Relaxed structures: Cd4HgSeTe4

Films of Cd4HgSeTe4 with (100) faces were cut to different thicknesses. Each has the bulk's composition, and bare surfaces. Indices refer to the conventional cell of the ordered crystal (Imm2). The in-plane lattice was held at the bulk's, and all atoms relaxed.

The (100) surface of Cd4HgSeTe4 (Imm2), 4.5 Å film, relaxed in HSE06:
20
Lattice="6.4604 0 0 0 22.9542 0 0 0 15.2753" pbc="T T F"
Te 1.857 2.301 6.116
Te 1.857 20.653 6.116
Te 1.843 6.969 6.255
Te 1.843 15.985 6.255
Se 1.863 11.477 6.55
Hg 3.069 0 7.112
Cd 2.978 4.609 7.228
Cd 2.978 18.345 7.228
Cd 2.968 9.263 7.393
Cd 2.968 13.691 7.393
Cd 6.199 2.214 7.882
Cd 6.199 20.741 7.882
Cd 6.208 6.868 8.047
Cd 6.208 16.086 8.047
Hg 6.299 11.477 8.163
Se 5.094 0 8.725
Te 5.073 4.508 9.02
Te 5.073 18.447 9.02
Te 5.087 9.176 9.159
Te 5.087 13.778 9.159

The (100) surface of Cd4HgSeTe4 (Imm2), 4.5 Å film, relaxed in PBEsol:
20
Lattice="6.387 0 0 0 22.7063 0 0 0 15.2753" pbc="T T F"
Te 1.839 2.287 6.088
Te 1.839 20.42 6.088
Te 1.819 6.906 6.259
Te 1.819 15.8 6.259
Se 1.848 11.353 6.553
Hg 3.038 0 7.098
Cd 2.939 4.564 7.232
Cd 2.939 18.142 7.232
Cd 2.936 9.163 7.429
Cd 2.936 13.543 7.429
Cd 6.129 2.19 7.846
Cd 6.129 20.517 7.846
Cd 6.132 6.789 8.043
Cd 6.132 15.917 8.043
Hg 6.232 11.353 8.177
Se 5.041 0 8.722
Te 5.012 4.447 9.016
Te 5.012 18.26 9.016
Te 5.033 9.067 9.187
Te 5.033 13.64 9.187

The (100) surface of Cd4HgSeTe4 (Imm2), 4.5 Å film, relaxed in r2SCAN:
20
Lattice="6.4521 0 0 0 22.9377 0 0 0 15.2753" pbc="T T F"
Te 1.859 2.307 6.09
Te 1.859 20.631 6.09
Te 1.842 6.973 6.256
Te 1.842 15.965 6.256
Se 1.873 11.469 6.554
Hg 3.065 0 7.106
Cd 2.966 4.608 7.234
Cd 2.966 18.33 7.234
Cd 2.961 9.257 7.423
Cd 2.961 13.68 7.423
Cd 6.188 2.212 7.852
Cd 6.188 20.726 7.852
Cd 6.192 6.861 8.041
Cd 6.192 16.077 8.041
Hg 6.291 11.469 8.169
Se 5.099 0 8.721
Te 5.068 4.496 9.019
Te 5.068 18.442 9.019
Te 5.085 9.162 9.185
Te 5.085 13.776 9.185

The (100) surface of Cd4HgSeTe4 (Imm2), 6.8 Å film, relaxed in HSE06:
30
Lattice="6.4604 0 0 0 22.9542 0 0 0 17.5501" pbc="T T F"
Te 1.64 2.258 6.305
Te 1.594 6.951 6.264
Te 1.594 16.003 6.264
Te 1.64 20.696 6.305
Se 1.666 11.477 6.418
Cd 2.947 4.625 6.931
Cd 2.953 9.273 6.935
Cd 2.953 13.681 6.935
Cd 2.947 18.329 6.931
Hg 3.068 0 7.028
Se 5.072 0 8.775
Cd 0.222 2.195 8.775
Te 5.048 4.57 8.775
Cd 0.253 6.908 8.775
Te 5.056 9.244 8.775
Hg 0.443 11.477 8.775
Te 5.056 13.71 8.775
Cd 0.253 16.047 8.775
Te 5.048 18.384 8.775
Cd 0.222 20.76 8.775
Hg 3.068 0 10.522
Cd 2.947 4.625 10.619
Cd 2.953 9.273 10.614
Cd 2.953 13.681 10.614
Cd 2.947 18.329 10.619
Se 1.666 11.477 11.131
Te 1.64 2.258 11.245
Te 1.64 20.696 11.245
Te 1.594 6.951 11.285
Te 1.594 16.003 11.285

The (100) surface of Cd4HgSeTe4 (Imm2), 6.8 Å film, relaxed in PBEsol:
30
Lattice="6.387 0 0 0 22.7063 0 0 0 17.5501" pbc="T T F"
Te 1.61 2.238 6.313
Te 1.562 6.883 6.274
Te 1.562 15.824 6.274
Te 1.61 20.468 6.313
Se 1.638 11.353 6.407
Cd 2.893 4.583 6.988
Cd 2.908 9.175 6.99
Cd 2.908 13.531 6.99
Cd 2.893 18.124 6.988
Hg 3.03 0 7.075
Se 5.047 0 8.775
Cd 0.247 2.175 8.775
Te 5.008 4.519 8.775
Cd 0.273 6.829 8.775
Te 5.022 9.144 8.775
Hg 0.476 11.353 8.775
Te 5.022 13.562 8.775
Cd 0.273 15.878 8.775
Te 5.008 18.187 8.775
Cd 0.247 20.531 8.775
Hg 3.03 0 10.474
Cd 2.893 4.583 10.562
Cd 2.908 9.175 10.56
Cd 2.908 13.531 10.56
Cd 2.893 18.124 10.562
Se 1.638 11.353 11.143
Te 1.61 2.238 11.237
Te 1.61 20.468 11.237
Te 1.562 6.883 11.276
Te 1.562 15.824 11.276

The (100) surface of Cd4HgSeTe4 (Imm2), 6.8 Å film, relaxed in r2SCAN:
30
Lattice="6.4521 0 0 0 22.9377 0 0 0 17.5501" pbc="T T F"
Te 1.634 2.261 6.297
Te 1.584 6.95 6.258
Te 1.584 15.987 6.258
Te 1.634 20.677 6.297
Se 1.664 11.469 6.393
Cd 2.926 4.628 6.958
Cd 2.94 9.266 6.959
Cd 2.94 13.672 6.959
Cd 2.926 18.31 6.958
Hg 3.058 0 7.052
Se 5.091 0 8.775
Cd 0.24 2.193 8.775
Te 5.049 4.566 8.775
Cd 0.26 6.906 8.775
Te 5.058 9.246 8.775
Hg 0.499 11.469 8.775
Te 5.058 13.692 8.775
Cd 0.26 16.032 8.775
Te 5.049 18.372 8.775
Cd 0.24 20.745 8.775
Hg 3.058 0 10.498
Cd 2.926 4.628 10.592
Cd 2.94 9.266 10.591
Cd 2.94 13.672 10.591
Cd 2.926 18.31 10.592
Se 1.664 11.469 11.156
Te 1.634 2.261 11.253
Te 1.584 6.95 11.292
Te 1.584 15.987 11.292
Te 1.634 20.677 11.253
